Crystal record: NbMo2Rh (Ama2)

NbMo2Rh was built from NbMo2Ir (Ama2; itself made from Mo3Ir by substitution) by replacing Ir by Rh.

Method
We optimised the atoms and lattice with plane-wave PBEsol, keeping the symmetry. For comparison we relaxed it with the hybrid HSE06 and the machine-learned potential PET-OMAD-S.

Computing times, on virtual CPUs of a shared AMD EPYC server
Method | k-points | One run
PBEsol | 8×8×8 | 86 s on 1 CPU
r2SCAN | 8×8×8 | 2.3 min on 1 CPU
HSE06 | 7×7×7 | 71 s on 8 CPUs
PET-OMAD-S | n/a | under 1 s on 1 CPU
One run is the wall time to compute the 8-atom cell from scratch, at fixed geometry with those k-points, plus any analysis of its bands, orbitals and charges, which differs between methods.

HSE06 tends to make a metal's bands too wide and its moments too large, so a GGA is often nearer to measurement. The density of states is a broadened average over interpolated bands, and can be 20% or more from the value at the Fermi level itself.

Properties
Formation energy (eV/atom): PBEsol gives −0.108, HSE06 gives −0.117, PET-OMAD-S gives −0.096
Volume per atom (Å³): PBEsol gives 15.50, HSE06 gives 15.60, PET-OMAD-S gives 15.50
Bulk modulus (GPa): PBEsol gives 258, PET-OMAD-S gives 233
Density of states at E_F (states/eV per atom): PBEsol gives 1.21, HSE06 gives 0.79
Shear modulus (GPa): PBEsol gives 101, PET-OMAD-S gives 84
Debye temperature from elasticity (K): PBEsol gives 417, PET-OMAD-S gives 381

It has no band gap in PBEsol, and the states at the Fermi level are mainly Mo d and Rh d. It has none in HSE06 either.

Stability
At 0 K, PBEsol finds an imaginary vibration in a supercell of 64 atoms, which may only come from too few k-points.

Structure
data_NbMo2Rh
_symmetry_space_group_name_H-M 'Ama2'
_symmetry_Int_Tables_number 40
_cell_length_a 4.979
_cell_length_b 7.082
_cell_length_c 7.034
_cell_angle_alpha 90
_cell_angle_beta 90
_cell_angle_gamma 90
loop_
_atom_site_label
_atom_site_fract_x
_atom_site_fract_y
_atom_site_fract_z
Nb1 0.25 0.128 0.1221
Mo1 0.25 0.3805 0.3708
Mo2 0 0 0.5076
Rh1 0.75 0.2401 0.2495